Relaxed structures: Ba2RuN2

One point defect at a time was put into Ba2RuN2: Ba vacancy; Ba interstitial; H interstitial. The perfect cell has 25 atoms. Its lattice was held, and the atoms relaxed.

Ba2RuN2 (I4/mmm), relaxed in optPBE-vdW (VASP):
{"group": "I4/mmm", "cell": {"a": 4.176, "c": 13.138}, "sites": [["Ba", "4e", 0, 0, 0.3612], ["N", "4e", 0, 0, 0.1388], ["Ru", "2a", 0, 0, 0]]}

Ba2RuN2 (I4/mmm), relaxed in r2SCAN+rVV10 (our DFT code):
{"group": "I4/mmm", "cell": {"a": 4.139, "c": 13.027}, "sites": [["Ba", "4e", 0, 0, 0.3611], ["N", "4e", 0, 0, 0.1387], ["Ru", "2a", 0, 0, 0]]}

A neutral Ba vacancy in Ba2RuN2 (I4/mmm), 25-atom cell, relaxed in r2SCAN (our DFT code):
{"group": "I4", "cell": {"a": 9.312, "c": 13.088}, "sites": [["Ba", "2a", 0, 0, 0.7977], ["Ba", "8c", 0.1093, 0.7232, 0.3552], ["Ba", "8c", 0.1221, 0.718, 0.0528], ["N", "2a", 0, 0, 0.0458], ["N", "2a", 0, 0, 0.3216], ["N", "8c", 0.0968, 0.6996, 0.8333], ["N", "8c", 0.1012, 0.6676, 0.5752], ["Ru", "2a", 0, 0, 0.1845], ["Ru", "8c", 0.0671, 0.6314, 0.7057]]}

A neutral Ba vacancy in Ba2RuN2 (I4/mmm), 25-atom cell, relaxed in PBEsol (our DFT code):
{"group": "I4", "cell": {"a": 9.177, "c": 12.959}, "sites": [["Ba", "2a", 0, 0, 0.7999], ["Ba", "8c", 0.1108, 0.7236, 0.3548], ["Ba", "8c", 0.1237, 0.718, 0.0531], ["N", "2a", 0, 0, 0.0437], ["N", "2a", 0, 0, 0.3216], ["N", "8c", 0.0951, 0.7013, 0.8346], ["N", "8c", 0.1002, 0.6672, 0.574], ["Ru", "2a", 0, 0, 0.1835], ["Ru", "8c", 0.0678, 0.6311, 0.706]]}

A neutral Ba vacancy in Ba2RuN2 (I4/mmm), 25-atom cell, relaxed in optPBE-vdW (VASP):
{"group": "I4", "cell": {"a": 9.338, "c": 13.138}, "sites": [["Ba", "2a", 0, 0, 0.7983], ["Ba", "8c", 0.1085, 0.7225, 0.3549], ["Ba", "8c", 0.1223, 0.7177, 0.0535], ["N", "2a", 0, 0, 0.045], ["N", "2a", 0, 0, 0.3223], ["N", "8c", 0.0967, 0.6993, 0.8346], ["N", "8c", 0.0998, 0.6683, 0.5736], ["Ru", "2a", 0, 0, 0.1844], ["Ru", "8c", 0.0674, 0.6328, 0.7055]]}

A neutral Ba vacancy in Ba2RuN2 (I4/mmm), 25-atom cell, relaxed in r2SCAN+rVV10 (our DFT code):
{"group": "I4", "cell": {"a": 9.255, "c": 13.027}, "sites": [["Ba", "2a", 0, 0, 0.7964], ["Ba", "8c", 0.1096, 0.7234, 0.3558], ["Ba", "8c", 0.1228, 0.718, 0.0526], ["N", "2a", 0, 0, 0.045], ["N", "2a", 0, 0, 0.3219], ["N", "8c", 0.096, 0.6999, 0.8341], ["N", "8c", 0.0998, 0.6686, 0.5745], ["Ru", "2a", 0, 0, 0.1842], ["Ru", "8c", 0.0671, 0.6317, 0.7058]]}

A neutral Ba interstitial in Ba2RuN2 (I4/mmm), 25-atom cell, relaxed in r2SCAN (our DFT code):
{"group": "I-4", "cell": {"a": 9.312, "c": 13.088}, "sites": [["Ba", "2c", 0, 0.5, 0.25], ["Ba", "4e", 0, 0, 0.3625], ["Ba", "8g", 0.1096, 0.7031, 0.8529], ["Ba", "8g", 0.1351, 0.7412, 0.1181], ["N", "4e", 0, 0, 0.1393], ["N", "8g", 0.0852, 0.691, 0.6308], ["N", "8g", 0.1037, 0.7114, 0.3547], ["Ru", "2a", 0, 0, 0], ["Ru", "8g", 0.0838, 0.6857, 0.4916]]}

A neutral Ba interstitial in Ba2RuN2 (I4/mmm), 25-atom cell, relaxed in PBEsol (our DFT code):
{"group": "I-4", "cell": {"a": 9.177, "c": 12.959}, "sites": [["Ba", "2c", 0, 0.5, 0.25], ["Ba", "4e", 0, 0, 0.3634], ["Ba", "8g", 0.1092, 0.7045, 0.8529], ["Ba", "8g", 0.1359, 0.7405, 0.1179], ["N", "4e", 0, 0, 0.1402], ["N", "8g", 0.0839, 0.6907, 0.6316], ["N", "8g", 0.1038, 0.7114, 0.354], ["Ru", "2a", 0, 0, 0], ["Ru", "8g", 0.0826, 0.6833, 0.4915]]}

A neutral Ba interstitial in Ba2RuN2 (I4/mmm), 25-atom cell, relaxed in optPBE-vdW (VASP):
{"group": "I-4", "cell": {"a": 9.338, "c": 13.138}, "sites": [["Ba", "2c", 0, 0.5, 0.25], ["Ba", "4e", 0, 0, 0.3622], ["Ba", "8g", 0.1092, 0.7029, 0.8526], ["Ba", "8g", 0.135, 0.7414, 0.1179], ["N", "4e", 0, 0, 0.1402], ["N", "8g", 0.0848, 0.6904, 0.6316], ["N", "8g", 0.1041, 0.7118, 0.3538], ["Ru", "2a", 0, 0, 0], ["Ru", "8g", 0.0838, 0.6861, 0.4915]]}

A neutral Ba interstitial in Ba2RuN2 (I4/mmm), 25-atom cell, relaxed in r2SCAN+rVV10 (our DFT code):
{"group": "I-4", "cell": {"a": 9.255, "c": 13.027}, "sites": [["Ba", "2c", 0, 0.5, 0.25], ["Ba", "4e", 0, 0, 0.3627], ["Ba", "8g", 0.1087, 0.7038, 0.8526], ["Ba", "8g", 0.1352, 0.7406, 0.118], ["N", "4e", 0, 0, 0.1399], ["N", "8g", 0.0844, 0.691, 0.6312], ["N", "8g", 0.1043, 0.7118, 0.3541], ["Ru", "2a", 0, 0, 0], ["Ru", "8g", 0.0836, 0.6852, 0.4914]]}

A neutral H interstitial in Ba2RuN2 (I4/mmm), 25-atom cell, relaxed in r2SCAN (our DFT code):
{"group": "C2/m", "cell": {"a": 13.169, "b": 13.088, "c": 9.312, "beta": 135.0}, "sites": [["Ba", "4g", 0, 0.1377, 0], ["Ba", "8j", 0.1006, 0.3599, 0.3992], ["Ba", "8j", 0.207, 0.1404, 0.8117], ["H", "2c", 0, 0, 0.5], ["N", "4g", 0, 0.3614, 0], ["N", "8j", 0.1024, 0.1368, 0.395], ["N", "8j", 0.1985, 0.3616, 0.7998], ["Ru", "2b", 0, 0.5, 0], ["Ru", "4i", 0.0925, 0, 0.4094], ["Ru", "4i", 0.2002, 0.5, 0.7947]]}

A neutral H interstitial in Ba2RuN2 (I4/mmm), 25-atom cell, relaxed in PBEsol (our DFT code):
{"group": "C2/m", "cell": {"a": 12.978, "b": 12.959, "c": 9.177, "beta": 135.0}, "sites": [["Ba", "4g", 0, 0.1373, 0], ["Ba", "8j", 0.1007, 0.3605, 0.3992], ["Ba", "8j", 0.2063, 0.1399, 0.8107], ["H", "2c", 0, 0, 0.5], ["N", "4g", 0, 0.3605, 0], ["N", "8j", 0.1018, 0.1383, 0.3956], ["N", "8j", 0.1992, 0.3606, 0.8], ["Ru", "2b", 0, 0.5, 0], ["Ru", "4i", 0.0935, 0, 0.4087], ["Ru", "4i", 0.1996, 0.5, 0.7947]]}

A neutral H interstitial in Ba2RuN2 (I4/mmm), 25-atom cell, relaxed in optPBE-vdW (VASP):
{"group": "C2/m", "cell": {"a": 13.206, "b": 13.138, "c": 9.338, "beta": 135.0}, "sites": [["Ba", "4g", 0, 0.1382, 0], ["Ba", "8j", 0.1005, 0.3601, 0.3993], ["Ba", "8j", 0.2061, 0.1405, 0.81], ["H", "2c", 0, 0, 0.5], ["N", "4g", 0, 0.3607, 0], ["N", "8j", 0.1018, 0.1382, 0.3963], ["N", "8j", 0.1992, 0.3608, 0.7997], ["Ru", "2b", 0, 0.5, 0], ["Ru", "4i", 0.0933, 0, 0.4084], ["Ru", "4i", 0.2004, 0.5, 0.7956]]}

A neutral H interstitial in Ba2RuN2 (I4/mmm), 25-atom cell, relaxed in r2SCAN+rVV10 (our DFT code):
{"group": "C2/m", "cell": {"a": 13.088, "b": 13.027, "c": 9.255, "beta": 135.0}, "sites": [["Ba", "4g", 0, 0.1377, 0], ["Ba", "8j", 0.1005, 0.3599, 0.3992], ["Ba", "8j", 0.2066, 0.1406, 0.8111], ["H", "2c", 0, 0, 0.5], ["N", "4g", 0, 0.3609, 0], ["N", "8j", 0.1021, 0.1376, 0.3951], ["N", "8j", 0.1985, 0.361, 0.7996], ["Ru", "2b", 0, 0.5, 0], ["Ru", "4i", 0.0929, 0, 0.4091], ["Ru", "4i", 0.2002, 0.5, 0.7949]]}
